Mn16HgAl12 (I-43m)

The starting structure is that of Mg16TlAl12 (I-43m), with Mg replaced by Mn, and Tl replaced by Hg.

Method
VASP relaxed the atoms and the lattice in PBE, with PBE PAW potentials (Al, Mn_pv, Hg), a 520 eV cutoff, Gaussian smearing of 0.1 eV and 4×4×4 k-points along the computed cell's own vectors. The spins are collinear and spin–orbit coupling is left out, so no moment has an orbital part. An atom's moment is the part within a sphere round it, so the atoms' moments needn't add up to the cell's. In a test, such moments on V to Ni lay typically 0.2 to 0.4 μB from measured ordered moments.

Computing times, on virtual CPUs of a shared server
Method | k-points | Work | Runs | Total CPU time
PBE (VASP) | 4×4×4 | 1 cell of 29 atoms, relaxed | 3 | 2 h
A total includes any relaxation, mostly from another method's geometry, and further runs for band edges, spin states, other properties or references, whose cells and meshes can differ.

The PBE formation energy is against the pure elements, each relaxed by the same method, and has no fitted corrections. In a test on known compounds, such values lay typically 0.05 eV per atom from measured enthalpies, and over 0.18 in one case of ten.

Structure
The crystal is cubic (I-43m). Its 29-atom cell in fractional coordinates:
a, b, c = 8.158, 8.158, 8.158 Å; α, β, γ = 109.47°, 109.47°, 109.47°
Al 0.1947 0.7989 0.7989
Al 0.8053 0.6042 0.6042
Al 0 0.3958 0.2011
Al 0.3958 0.2011 0
Al 0.6042 0.8053 0.6042
Al 0.7989 0.1947 0.7989
Al 0.2011 0.3958 0
Al 0.2011 0 0.3958
Al 0.7989 0.7989 0.1947
Al 0.3958 0 0.2011
Al 0.6042 0.6042 0.8053
Al 0 0.2011 0.3958
Mn 0.6517 0 0
Mn 0.2759 0.5862 0.5862
Mn 0.3483 0.3483 0.3483
Mn 0.7241 0.3103 0.3103
Mn 0 0.6897 0.4138
Mn 0.4138 0 0.6897
Mn 0.5862 0.5862 0.2759
Mn 0 0 0.6517
Mn 0.6897 0.4138 0
Mn 0.3103 0.7241 0.3103
Mn 0.3103 0.3103 0.7241
Mn 0.6897 0 0.4138
Mn 0 0.6517 0
Mn 0.5862 0.2759 0.5862
Mn 0.4138 0.6897 0
Mn 0 0.4138 0.6897
Hg 0 0 0

Spin moments in μB, in the same order of atoms:
PBE: −0.06 −0.06 −0.06 −0.06 −0.06 −0.06 −0.06 −0.06 −0.06 −0.06 −0.06 −0.06 3.07 2.90 3.07 2.90 2.90 2.90 2.90 3.07 2.90 2.90 2.90 2.90 3.07 2.90 2.90 2.90 0.01

Results
Net spin moment of the 29-atom cell: PBE gives 46.61 μB
Formation energy: PBE gives 0.055 eV/atom
Volume: PBE gives 14.41 Å³ per atom

In PBE the state given has parallel spins, and no gap or one of under 0.1 eV. Its spins started with sizes of 4 μB on Mn. The crystal was relaxed from a start with parallel spins. No other order was tried, so the true one is left open. The relaxation kept the symmetry of the atoms and their starting spins. Any distortions of under 0.02 Å were then averaged out.

As the formation energy is positive, the crystal is unstable against its elements in this method.